Relaxed structures: La2PdCu3As4

One point defect at a time was put into La2PdCu3As4: Pd-on-Cu antisite (5-fold site); Cu-on-La antisite; O interstitial. The perfect cell has 30 atoms. Its lattice was held, and the atoms relaxed.

La2PdCu3As4 (P-4m2), relaxed in r2SCAN:
{"group": "P-4m2", "cell": {"a": 4.373, "c": 9.785}, "sites": [["As", "1c", 0.5, 0.5, 0.5], ["As", "1d", 0, 0, 0.5], ["As", "2g", 0, 0.5, 0.1374], ["Cu", "1b", 0.5, 0.5, 0], ["Cu", "2g", 0, 0.5, 0.3816], ["La", "2g", 0, 0.5, 0.7529], ["Pd", "1a", 0, 0, 0]]}

La2PdCu3As4 (P-4m2), relaxed in PBEsol:
{"group": "P-4m2", "cell": {"a": 4.316, "c": 9.725}, "sites": [["As", "1c", 0.5, 0.5, 0.5], ["As", "1d", 0, 0, 0.5], ["As", "2g", 0, 0.5, 0.1363], ["Cu", "1b", 0.5, 0.5, 0], ["Cu", "2g", 0, 0.5, 0.3797], ["La", "2g", 0, 0.5, 0.7525], ["Pd", "1a", 0, 0, 0]]}

A neutral Pd-on-Cu antisite (5-fold site) in La2PdCu3As4 (P-4m2), 30-atom cell, relaxed in r2SCAN:
30
Lattice="4.3735 4.3735 0 -8.747 4.3735 0 0 0 9.785" pbc="T T T"
Cu -2.184 2.187 0.011
Cu 2.184 2.187 0.011
Pd -0.001 4.387 0.014
Pd -4.372 8.734 0.014
As -6.554 4.367 1.339
As -2.193 4.38 1.339
As 2.187 4.373 1.343
La -4.374 2.193 2.406
La -4.373 6.554 2.406
La 0 2.187 2.455
Cu -6.554 4.363 3.728
Cu -2.193 4.384 3.728
Cu 2.187 4.373 3.726
As -2.235 2.198 4.865
As -4.373 4.373 4.895
As -0.009 4.421 4.869
As -6.512 6.549 4.865
As -2.187 6.56 4.895
As -4.365 8.699 4.869
Pd 0 2.187 5.999
Cu -4.374 2.19 6.065
Cu -4.373 6.557 6.065
La -6.562 4.376 7.374
La -2.185 4.371 7.374
La 2.187 4.373 7.371
As -4.377 6.565 8.448
As 0.004 6.555 8.448
As 0 2.187 8.508
Pd -4.373 4.373 9.774
Cu -2.187 6.56 9.782

A neutral Pd-on-Cu antisite (5-fold site) in La2PdCu3As4 (P-4m2), 30-atom cell, relaxed in PBEsol:
30
Lattice="4.3161 4.3161 0 -8.6322 4.3161 0 0 0 9.7247" pbc="T T T"
Cu -2.159 2.159 0.012
Pd -0.002 4.328 0.016
Cu -6.473 6.473 0.012
Pd -4.314 8.62 0.016
As -6.467 4.31 1.321
As -2.165 4.322 1.321
As 2.158 4.316 1.324
La -4.317 2.164 2.396
La 0 2.158 2.444
La -4.316 6.468 2.396
Cu -6.467 4.306 3.684
Cu -2.165 4.326 3.684
Cu 2.158 4.316 3.681
As -2.204 2.167 4.835
As -0.007 4.363 4.838
As -6.428 6.465 4.835
As -4.309 8.585 4.838
As -4.316 4.316 4.864
As -2.158 6.474 4.864
Cu -4.317 2.162 6.047
Pd 0 2.158 5.99
Cu -4.315 6.471 6.047
La -6.474 4.317 7.324
La -2.158 4.315 7.324
La 2.158 4.316 7.324
As -4.32 6.479 8.406
As 0.004 6.47 8.406
As 0 2.158 8.463
Pd -4.316 4.316 9.714
Cu -2.158 6.474 9.721

A neutral Cu-on-La antisite in La2PdCu3As4 (P-4m2), 30-atom cell, relaxed in r2SCAN:
30
Lattice="4.3735 4.3735 0 -8.747 4.3735 0 0 0 9.785" pbc="T T T"
Pd -8.521 4.408 0.041
Pd -4.091 4.38 0.018
Pd 0.246 4.366 0.038
Cu -2.323 6.545 0.082
Cu 1.902 2.204 0.268
Cu -0.568 2.212 1.28
As -6.389 4.327 1.378
As -2.022 4.329 1.426
As 2.356 4.476 1.417
La -4.297 2.157 2.509
La -4.376 6.603 2.485
Cu -6.549 4.381 3.77
Cu -2.171 4.365 3.802
Cu 2.219 4.396 3.787
As -2.195 2.185 4.946
As 2.201 2.2 4.899
As -8.728 4.383 4.915
As 0.026 4.366 4.906
As -4.377 4.387 4.969
As -2.191 6.567 4.956
Cu 0.015 2.189 6.059
Cu 0.001 6.537 6.104
Cu -4.385 6.598 6.133
La 2.175 4.349 7.384
La -6.587 4.412 7.43
La -2.203 4.38 7.374
As -0.17 2.206 8.442
As -4.533 6.573 8.55
As -0.212 6.564 8.491
Cu -2.504 2.168 9.689

A neutral Cu-on-La antisite in La2PdCu3As4 (P-4m2), 30-atom cell, relaxed in PBEsol:
30
Lattice="4.3161 4.3161 0 -8.6322 4.3161 0 0 0 9.7247" pbc="T T T"
Pd -8.427 4.336 0.043
Pd -4.071 4.315 0.03
Pd 0.217 4.327 0.041
Cu -2.295 6.456 0.08
Cu 1.935 2.185 0.2
Cu -0.521 2.179 1.314
As -6.312 4.277 1.358
As -1.996 4.274 1.403
As 2.32 4.41 1.399
La -4.244 2.135 2.494
La -4.31 6.506 2.477
Cu -6.46 4.319 3.728
Cu 2.185 4.333 3.744
Cu -2.15 4.317 3.759
As -2.158 2.157 4.908
As 2.165 2.168 4.87
As -8.617 4.327 4.884
As -4.32 4.329 4.938
As 0.02 4.306 4.875
As -2.164 6.483 4.93
Cu 0.014 2.161 6.058
Cu -4.335 6.509 6.115
Cu 0.007 6.452 6.081
La -2.174 4.321 7.328
La 2.143 4.3 7.333
La -6.505 4.348 7.373
As -0.164 2.177 8.415
As -0.211 6.483 8.446
As -4.488 6.48 8.509
Cu -2.441 2.146 9.629

A neutral O interstitial in La2PdCu3As4 (P-4m2), 30-atom cell, relaxed in r2SCAN:
31
Lattice="4.3735 4.3735 0 -8.747 4.3735 0 0 0 9.785" pbc="T T T"
Cu -2.172 6.293 0.038
Pd -0.065 0.195 0.07
Pd -4.338 4.507 0.067
Pd 0.057 4.613 0.122
As -6.575 4.001 1.335
As -2.174 4.172 1.387
As 2.203 4.528 1.42
O 2.202 2.615 1.567
La 0.097 2.203 2.447
La -4.436 6.494 2.4
La -0.019 6.551 2.514
Cu -6.601 4.304 3.741
Cu -2.192 4.347 3.771
Cu 2.233 4.525 3.841
As 2.191 2.207 4.917
As -4.415 4.366 4.919
As 0.021 4.377 4.937
As -2.218 6.51 4.933
As -2.169 2.249 5.023
As -8.731 4.382 4.966
Cu 0.046 2.207 6.128
Cu -4.41 6.53 6.112
Cu -0.02 6.549 6.071
La -6.579 4.302 7.329
La -2.186 4.396 7.377
La 2.193 4.392 7.422
As -4.406 2.284 8.444
As 0.036 2.353 8.514
As -4.399 6.66 8.513
Cu -6.562 6.014 9.582
Cu -2.212 2.187 9.727

A neutral O interstitial in La2PdCu3As4 (P-4m2), 30-atom cell, relaxed in PBEsol:
31
Lattice="4.3161 4.3161 0 -8.6322 4.3161 0 0 0 9.7247" pbc="T T T"
Cu -2.144 6.215 0.028
Pd -0.059 0.175 0.062
Pd -4.278 4.422 0.055
Pd 0.044 4.527 0.103
As -6.486 3.956 1.311
As -2.145 4.13 1.375
As 2.17 4.478 1.399
O 2.169 2.548 1.58
La 0.075 2.173 2.445
La -4.365 6.413 2.397
La -0.013 6.463 2.5
Cu -6.509 4.257 3.696
Cu -2.161 4.298 3.734
Cu 2.196 4.455 3.797
As 2.163 2.177 4.887
As -8.617 4.323 4.934
As -4.354 4.312 4.889
As 0.019 4.32 4.911
As -2.189 6.436 4.902
As -2.14 2.216 4.988
Cu 0.046 2.176 6.109
Cu -4.35 6.448 6.098
Cu -0.02 6.468 6.051
La -6.492 4.251 7.285
La -2.157 4.339 7.324
La 2.166 4.337 7.371
As -4.351 2.253 8.403
As 0.033 2.32 8.473
As -4.332 6.576 8.477
Cu -6.472 5.96 9.524
Cu -2.186 2.167 9.662
